Relaxed structures: Fe5Co3B4

One point defect at a time was put into Fe5Co3B4: B vacancy (next to 2 B, 1 Co and 7 Fe); Co vacancy (next to 4 B, 4 Co and 7 Fe). The perfect cell has 36 atoms. Its lattice was held, and the atoms relaxed.

Fe5Co3B4 (Cm), spin-polarized, relaxed in r2SCAN:
{"group": "Cm", "cell": {"a": 7.133, "b": 4.187, "c": 7.172, "beta": 90.0}, "sites": [["B", "4b", 0.0006, 0.241, 0.9996], ["B", "4b", 0.0012, 0.2426, 0.5004], ["Co", "2a", 0.0802, 0, 0.7497], ["Co", "2a", 0.2465, 0.5, 0.5809], ["Co", "2a", 0.2542, 0, 0.4203], ["Fe", "2a", 0.0851, 0.5, 0.2483], ["Fe", "2a", 0.248, 0.5, 0.9116], ["Fe", "2a", 0.2531, 0, 0.088], ["Fe", "2a", 0.4123, 0, 0.7513], ["Fe", "2a", 0.4172, 0.5, 0.2498]]}

Fe5Co3B4 (Cm), spin-polarized, relaxed in PBEsol:
{"group": "Cm", "cell": {"a": 7.0, "b": 4.149, "c": 7.06, "beta": 90.19}, "sites": [["B", "4b", 0.4994, 0.254, 0.0005], ["B", "4b", 0.4995, 0.2552, 0.4995], ["Co", "2a", 0.2477, 0.5, 0.5839], ["Co", "2a", 0.2526, 0, 0.4153], ["Co", "2a", 0.4165, 0.5, 0.2503], ["Fe", "2a", 0.0843, 0, 0.7517], ["Fe", "2a", 0.0861, 0.5, 0.249], ["Fe", "2a", 0.2484, 0.5, 0.9135], ["Fe", "2a", 0.2514, 0, 0.0862], ["Fe", "2a", 0.4153, 0, 0.7502]]}

A neutral B vacancy (next to 2 B, 1 Co and 7 Fe) in Fe5Co3B4 (Cm), 36-atom cell, spin-polarized, relaxed in r2SCAN:
35
Lattice="-7.1326 0 -0.0002 -0.0002 0 -7.172 3.5663 -6.2803 0.0001" pbc="T T T"
B -3.561 -5.255 -7.169
B 0.004 -3.116 -7.166
B -3.566 -1.132 -7.169
B 0.007 -1.008 -7.171
Fe -1.742 -4.191 -6.554
Fe -1.832 -0.002 -6.553
Fe -5.36 -2.101 -6.529
Co -2.991 -6.273 -5.39
Fe -0.609 -6.262 -5.439
Fe -4.205 -4.191 -5.395
Co 0.566 -4.178 -5.38
Co -2.997 -2.11 -5.368
Fe -0.621 -2.084 -5.373
Co 1.759 -6.276 -4.168
Co -1.796 -4.192 -4.167
Co -5.371 -2.086 -4.15
B -3.559 -5.263 -3.592
B 0.008 -5.225 -3.585
B 0.005 -3.2 -3.585
B -3.557 -3.138 -3.593
B -3.56 -1.029 -3.594
B 0.008 -0.978 -3.59
Co -1.748 -6.273 -3.006
Co 1.8 -4.19 -3.01
Co -1.757 -2.091 -3.022
Fe 2.973 -6.272 -1.784
Fe -2.957 -4.197 -1.784
Fe -0.589 -4.18 -1.771
Fe -4.157 -2.113 -1.807
Fe 0.61 -2.077 -1.793
Fe -2.967 -0.002 -1.74
Fe 1.75 -4.194 -0.618
Fe -1.764 -2.093 -0.633
Fe -5.295 -0.001 -0.618
B -3.563 -3.138 -0.004

A neutral B vacancy (next to 2 B, 1 Co and 7 Fe) in Fe5Co3B4 (Cm), 36-atom cell, spin-polarized, relaxed in PBEsol:
35
Lattice="-7.0003 0 -0.0118 -0.0118 0 -7.0599 3.5002 -6.223 0.0059" pbc="T T T"
B -3.508 -3.111 -7.062
B -0.007 -3.097 -7.056
B -0.006 -1.026 -7.058
Fe 1.708 -6.215 -6.468
Fe -1.729 -4.164 -6.476
Fe -5.266 -2.08 -6.454
Co -2.917 -6.215 -5.309
Fe -0.594 -6.203 -5.344
Fe -4.128 -4.155 -5.317
Co 0.56 -4.15 -5.299
Co -2.926 -2.077 -5.29
Fe -0.612 -2.072 -5.293
Co 1.72 -6.214 -4.137
Co -1.767 -4.155 -4.142
Co -5.274 -2.071 -4.128
B -3.502 -5.2 -3.538
B -0.004 -5.173 -3.528
B -3.503 -3.112 -3.54
B -0.005 -3.147 -3.525
B -3.503 -1.03 -3.539
B -0.003 -0.998 -3.532
Co -1.742 -2.073 -2.951
Co -1.734 -6.214 -2.932
Co 1.753 -4.156 -2.926
Fe -2.897 -4.156 -1.759
Fe -4.093 -2.082 -1.768
Fe 0.589 -2.071 -1.771
Fe 0.575 -6.215 -1.738
Fe 2.898 -6.217 -1.741
Fe -0.575 -4.161 -1.73
Fe -1.719 -6.216 -0.594
Fe 1.726 -4.161 -0.588
Fe -1.741 -2.076 -0.616
B -3.496 -5.195 -0.005
B -3.496 -1.083 -0.008

A neutral Co vacancy (next to 4 B, 4 Co and 7 Fe) in Fe5Co3B4 (Cm), 36-atom cell, spin-polarized, relaxed in r2SCAN:
35
Lattice="-7.1326 0 -0.0002 -0.0002 0 -7.172 3.5663 -6.2803 0.0001" pbc="T T T"
B -3.542 -5.307 -7.162
B -0.006 -5.222 -7.157
B -0.002 -3.184 -7.153
B -3.569 -3.096 -7.153
B -3.572 -1.058 -7.157
B 0.024 -0.973 -7.162
Fe -1.812 -4.186 -6.536
Fe -5.379 -2.094 -6.536
Fe -1.769 0 -6.543
Fe -4.13 -4.278 -5.381
Co 0.571 -4.205 -5.372
Co -2.995 -2.075 -5.372
Fe -0.564 -2.003 -5.381
Fe -4.341 0 -5.381
Co -1.83 -4.174 -4.166
Co -5.397 -2.106 -4.166
Co -1.754 0 -4.187
B -3.517 -5.309 -3.604
B -0.018 -5.206 -3.599
B 0.008 -3.18 -3.598
B -3.559 -3.1 -3.598
B -3.584 -1.074 -3.599
B 0.049 -0.971 -3.604
Co 1.819 -4.204 -3.022
Co -1.747 -2.077 -3.022
Co -5.329 0 -3.003
Fe -2.964 -4.179 -1.784
Fe -0.594 -4.181 -1.787
Fe -4.16 -2.099 -1.787
Fe 0.602 -2.102 -1.784
Fe -2.973 0 -1.794
Fe -0.597 0 -1.793
Fe 1.805 -4.195 -0.629
Fe -1.761 -2.085 -0.629
Fe -5.337 0 -0.638

A neutral Co vacancy (next to 4 B, 4 Co and 7 Fe) in Fe5Co3B4 (Cm), 36-atom cell, spin-polarized, relaxed in PBEsol:
35
Lattice="-7.0003 0 -0.0118 -0.0118 0 -7.0599 3.5002 -6.223 0.0059" pbc="T T T"
B -3.511 -3.088 -7.055
B -3.524 -1.027 -7.05
B -3.473 -5.256 -7.044
B -0.024 -5.196 -7.045
B -0.011 -3.135 -7.049
B 0.028 -0.967 -7.039
Fe -1.787 -4.146 -6.454
Fe -5.287 -2.077 -6.46
Fe -1.741 0 -6.449
Fe -4.065 -4.227 -5.312
Co 0.566 -4.169 -5.292
Co -2.934 -2.055 -5.298
Fe -0.565 -1.996 -5.306
Fe -4.278 0 -5.304
Co -1.731 0 -4.154
Co -1.785 -4.141 -4.13
Co -5.285 -2.082 -4.136
B -3.471 -5.24 -3.552
B -3.523 -1.037 -3.551
B -0.023 -5.186 -3.545
B -3.5 -3.096 -3.544
B 0 -3.127 -3.538
B 0.029 -0.983 -3.546
Co 1.766 -4.164 -2.941
Co -1.735 -2.059 -2.947
Co -5.26 0 -2.943
Fe -2.909 -4.151 -1.765
Fe -0.586 -4.145 -1.754
Fe -4.086 -2.078 -1.76
Fe 0.591 -2.072 -1.759
Fe -2.906 0 -1.774
Fe -0.598 0 -1.758
Fe 1.769 -4.16 -0.594
Fe -1.731 -2.063 -0.6
Fe -5.245 0 -0.633
